Relaxed structures: AgAl3

The amount of Si in strained AgAl3 was varied, by putting it in place of one Al atom (next to 4 Ag and 8 Al) in cells of 32, 16 and 8 atoms. In each cell the atoms and the lattice normal to the strained plane relaxed.

AgAl3 (P4/mmm), under -1% of biaxial strain in the (001) plane, relaxed in RPBE+D3 (VASP):
{"group": "P4/mmm", "cell": {"a": 2.86, "c": 7.998}, "sites": [["Ag", "1b", 0, 0, 0.5], ["Al", "1a", 0, 0, 0], ["Al", "2h", 0.5, 0.5, 0.2435]]}

Si substituting for Al (next to 4 Ag and 8 Al) in AgAl3 (P4/mmm), under -1% of biaxial strain in the (001) plane, 4.17% Si, relaxed in PBE (GPAW):
{"group": "I4mm", "cell": {"a": 8.088, "c": 16.129}, "sites": [["Ag", "8d", 0, 0.2498, 0.7503], ["Ag", "8d", 0, 0.2503, 0.2492], ["Al", "2a", 0, 0, 0.1252], ["Al", "2a", 0, 0, 0.6243], ["Al", "2a", 0, 0, 0.8755], ["Al", "4b", 0, 0.5, 0.1248], ["Al", "4b", 0, 0.5, 0.3744], ["Al", "8c", 0.2474, 0.2474, 0.3749], ["Al", "8c", 0.2499, 0.2499, 0.6249], ["Al", "8d", 0, 0.2495, 0.9998], ["Al", "8d", 0, 0.2509, 0.5002], ["Si", "2a", 0, 0, 0.3796]]}

Si substituting for Al (next to 4 Ag and 8 Al) in AgAl3 (P4/mmm), under -1% of biaxial strain in the (001) plane, 4.17% Si, relaxed in RPBE+D3 (VASP):
{"group": "I4mm", "cell": {"a": 8.088, "c": 16.051}, "sites": [["Ag", "8d", 0, 0.2498, 0.7502], ["Ag", "8d", 0, 0.2503, 0.2493], ["Al", "2a", 0, 0, 0.1234], ["Al", "2a", 0, 0, 0.622], ["Al", "2a", 0, 0, 0.8779], ["Al", "4b", 0, 0.5, 0.1224], ["Al", "4b", 0, 0.5, 0.3764], ["Al", "8c", 0.248, 0.248, 0.377], ["Al", "8c", 0.25, 0.25, 0.1228], ["Al", "8d", 0, 0.2497, 0.9999], ["Al", "8d", 0, 0.2508, 0.5001], ["Si", "2a", 0, 0, 0.3819]]}

Si substituting for Al (next to 4 Ag and 8 Al) in AgAl3 (P4/mmm), under -1% of biaxial strain in the (001) plane, 8.33% Si, relaxed in PBE (GPAW):
{"group": "I4mm", "cell": {"a": 5.719, "c": 16.211}, "sites": [["Ag", "8c", 0.2498, 0.2498, 0.9995], ["Al", "2a", 0, 0, 0.1226], ["Al", "2a", 0, 0, 0.3753], ["Al", "2a", 0, 0, 0.8763], ["Al", "4b", 0, 0.5, 0.1231], ["Al", "4b", 0, 0.5, 0.3762], ["Al", "8c", 0.2487, 0.2487, 0.2505], ["Si", "2a", 0, 0, 0.6275]]}

Si substituting for Al (next to 4 Ag and 8 Al) in AgAl3 (P4/mmm), under -1% of biaxial strain in the (001) plane, 8.33% Si, relaxed in RPBE+D3 (VASP):
{"group": "I4mm", "cell": {"a": 5.719, "c": 16.097}, "sites": [["Ag", "8c", 0.2499, 0.2499, 0.9996], ["Al", "2a", 0, 0, 0.125], ["Al", "2a", 0, 0, 0.3729], ["Al", "2a", 0, 0, 0.8737], ["Al", "4b", 0, 0.5, 0.1256], ["Al", "4b", 0, 0.5, 0.3733], ["Al", "8c", 0.2484, 0.2484, 0.2504], ["Si", "2a", 0, 0, 0.6309]]}

Si substituting for Al (next to 4 Ag and 8 Al) in AgAl3 (P4/mmm), under -1% of biaxial strain in the (001) plane, 16.7% Si, relaxed in PBE (GPAW):
8
Lattice="-2.8596 2.8596 0 -2.8596 -2.8596 0 0 -2.8596 8.0669" pbc="T T T"
Al -2.86 0 0
Al 0 0 0
Al -4.289 -1.43 2.001
Al -1.43 -1.43 1.999
Ag -2.86 -2.86 4.018
Ag -2.86 0 4.018
Al -4.289 -1.43 6.048
Si -1.43 -1.43 6.117

Si substituting for Al (next to 4 Ag and 8 Al) in AgAl3 (P4/mmm), under -1% of biaxial strain in the (001) plane, 16.7% Si, relaxed in RPBE+D3 (VASP):
8
Lattice="-2.8596 2.8596 0 -2.8596 -2.8596 0 0 -2.8596 7.9733" pbc="T T T"
Al -4.289 -1.43 1.937
Al -1.43 -1.43 1.927
Ag -2.86 -2.86 3.976
Ag -2.86 0 3.976
Al -4.289 -1.43 6.019
Si -1.43 -1.43 6.096
Al -2.86 -2.86 7.968
Al -2.86 0 7.968
